Orthorhombic BePb4S5 from first principles

BePb4S5 was modelled from MgPb4S5 (Immm; itself made from PbS by substitution) by replacing Mg by Be.

How was it computed?
The geometry is from r2SCAN (our DFT code, 500 eV cutoff) under symmetry constraints. Single-point runs followed with the hybrid HSE06 (our DFT code). Values from PBEsol (our DFT code) and the machine-learned potential PET-OMAD-S follow a separate relaxation.

Computing times, on virtual CPUs of a shared AMD EPYC server
Method | k-points | One run
r2SCAN (our DFT code) | 7×7×7 | 65 s on 1 CPU
r2SCAN (GPAW) | 7×7×7 | not given
PBEsol (our DFT code) | 7×7×7 | 48 s on 1 CPU
HSE06 (our DFT code) | 4×4×4 | 78 s on 2 CPUs
PET-OMAD-S | n/a | under 1 s on 1 CPU
One run is the wall time to compute the 10-atom cell from scratch, at fixed geometry with those k-points, plus any analysis of its bands, orbitals and charges, which differs between methods.

A machine-learned potential finds that this structure, once disturbed, distorts and gains at least 136 meV per atom. Spin-orbit coupling is left out of the properties listed below, though the crystal holds Pb. The formation energy's elemental references include the S8 molecule. The density of states is a broadened average over interpolated bands, and can be 20% or more from the value at the Fermi level itself.

Where are the atoms?
data_BePb4S5
_symmetry_space_group_name_H-M 'Immm'
_symmetry_Int_Tables_number 71
_cell_length_a 3.849
_cell_length_b 5.882
_cell_length_c 21.122
_cell_angle_alpha 90
_cell_angle_beta 90
_cell_angle_gamma 90
loop_
_atom_site_label
_atom_site_fract_x
_atom_site_fract_y
_atom_site_fract_z
Be1 0 0 0
S1 0 0.5 0
S2 0.5 0 0.072
S3 0 0.5 0.2078
Pb1 0 0 0.4055
Pb2 0 0 0.1944

What is known of its stability?
At 0 K, PBEsol finds it unstable, with imaginary vibration at the zone centre (down to 285i cm⁻¹).

What does the calculation predict?
Band gap (eV): r2SCAN gives 0.05, HSE06 gives 0.23, PBEsol gives 0.00
Formation energy (eV/atom): r2SCAN gives −0.545, PBEsol gives −0.442, PET-OMAD-S gives −0.449
Volume per atom (Å³): r2SCAN gives 23.91, PBEsol gives 22.92, PET-OMAD-S gives 22.84
Density of states at E_F (states/eV per atom): PBEsol gives 0.08
Highest phonon at Γ (cm⁻¹): PBEsol gives 316, PET-OMAD-S gives 317